Relaxed structures: CsHSO4

In CsHSO4, one O atom in 16 (site 3 of 4) was replaced by N or F. All runs used one cell of 28 atoms, in which the atoms and the lattice relaxed.

CsHSO4 (P21/c), relaxed in PBEsol (Quantum ESPRESSO):
{"group": "P2_1/c", "cell": {"a": 8.172, "b": 5.779, "c": 11.027, "beta": 119.64}, "sites": [["Cs", "4e", 0.2859, 0.2423, 0.6518], ["H", "4e", 0.0251, 0.5058, 0.2752], ["O", "4e", 0.1096, 0.5398, 0.8693], ["O", "4e", 0.1233, 0.5376, 0.3809], ["O", "4e", 0.3061, 0.748, 0.7971], ["O", "4e", 0.3877, 0.739, 0.0445], ["S", "4e", 0.2422, 0.7377, 0.8992]]}

CsHSO4 (P21/c), relaxed in PBE+D3(BJ) (SIESTA):
{"group": "P2_1/c", "cell": {"a": 7.928, "b": 5.788, "c": 10.718, "beta": 117.82}, "sites": [["Cs", "4e", 0.281, 0.2426, 0.6458], ["H", "4e", 0.0246, 0.5055, 0.2722], ["O", "4e", 0.1139, 0.5372, 0.8727], ["O", "4e", 0.1274, 0.533, 0.3792], ["O", "4e", 0.2947, 0.7441, 0.7715], ["O", "4e", 0.4096, 0.7432, 0.0335], ["S", "4e", 0.248, 0.7376, 0.8905]]}

N substituting for O (site 3 of 4) in CsHSO4 (P21/c), 1 in 16, spin-polarized, relaxed in PBEsol (Quantum ESPRESSO):
28
Lattice="0.0693 -5.786 -0.0093 -8.2091 0.0973 0.0141 -2.7914 0.0165 -9.6715" pbc="T T T"
O -7.83 -4.51 -9.188
S -5.334 -1.477 -8.752
O -4.509 -0.145 -8.575
O -4.366 -2.585 -8.47
Cs -9.519 -1.25 -8.052
O -6.409 -1.462 -7.77
H -4.284 0.038 -7.572
H -4.075 -2.86 -7.101
O -10.071 -4.157 -6.782
Cs -6.996 -4.229 -6.255
O -3.868 -5.485 -6.171
O -3.86 -3.039 -6.077
S -2.979 -4.325 -5.862
O -8.393 -1.278 -5.254
O -2.632 -4.299 -4.454
S -8.005 -1.394 -3.859
O -7.174 -2.589 -3.606
O -7.048 -0.142 -3.635
Cs -3.925 -1.385 -3.455
O -0.885 -1.367 -2.908
H -6.914 0.054 -2.636
H -6.636 -2.857 -1.979
O -4.501 -4.369 -1.909
Cs -1.462 -4.251 -1.526
O -6.598 -5.396 -1.165
N -6.357 -2.984 -0.967
S -5.534 -4.382 -0.87
O -2.936 -1.499 -0.474

N substituting for O (site 3 of 4) in CsHSO4 (P21/c), 1 in 16, spin-polarized, relaxed in PBE+D3(BJ) (SIESTA):
28
Lattice="0.0769 -5.7665 -0.0127 -7.9754 0.1107 -0.0914 -2.8362 0.0138 -9.6228" pbc="T T T"
O -7.477 -4.438 -9.316
S -5.394 -1.476 -8.679
O -4.498 -0.143 -8.555
O -4.417 -2.632 -8.472
Cs -9.388 -1.228 -8.157
O -6.389 -1.427 -7.581
H -4.259 0.027 -7.543
O -9.822 -4.132 -7.074
H -4.07 -2.861 -7.114
Cs -6.865 -4.238 -6.252
O -3.814 -5.493 -6.148
O -3.805 -3.004 -6.083
S -2.884 -4.309 -5.922
O -8.434 -1.23 -5.217
O -2.403 -4.264 -4.532
S -7.899 -1.375 -3.85
O -7.007 -2.576 -3.696
O -6.924 -0.085 -3.678
Cs -3.856 -1.379 -3.535
O -0.926 -1.397 -2.662
H -6.735 0.065 -2.669
O -4.34 -4.319 -2.177
H -6.465 -2.838 -2.075
Cs -1.406 -4.254 -1.476
O -6.352 -5.419 -1.206
S -5.275 -4.35 -1.016
N -6.188 -2.969 -1.046
O -3.07 -1.476 -0.433

F substituting for O (site 3 of 4) in CsHSO4 (P21/c), 1 in 16, spin-polarized, relaxed in PBEsol (Quantum ESPRESSO):
28
Lattice="0.1213 -5.914 0.0848 -8.3089 0.1707 -0.0028 -2.8412 0.1961 -9.5471" pbc="T T T"
O -7.502 -4.694 -9.039
S -5.367 -1.457 -8.557
O -4.506 -0.147 -8.417
O -4.43 -2.586 -8.257
Cs -9.597 -1.169 -8.057
O -6.441 -1.395 -7.575
H -4.277 0.072 -7.417
H -4.044 -2.881 -6.914
O -10.132 -4.131 -6.743
Cs -7.01 -4.104 -6.086
O -3.787 -5.517 -5.957
O -3.77 -3.068 -5.909
S -2.876 -4.356 -5.728
O -8.412 -1.02 -5.239
O -2.432 -4.302 -4.352
S -8.157 -1.056 -3.815
O -7.182 -2.142 -3.468
O -7.278 -5.621 -3.429
Cs -3.99 -1.418 -3.329
O -1.015 -1.284 -2.949
H -6.926 -5.59 -2.444
H -7.236 -2.419 -2.125
O -4.451 -4.403 -1.936
Cs -1.454 -4.441 -1.343
O -6.44 -5.556 -1.052
F -7.298 -2.64 -1.126
S -5.337 -4.567 -0.762
O -2.931 -1.683 -0.401
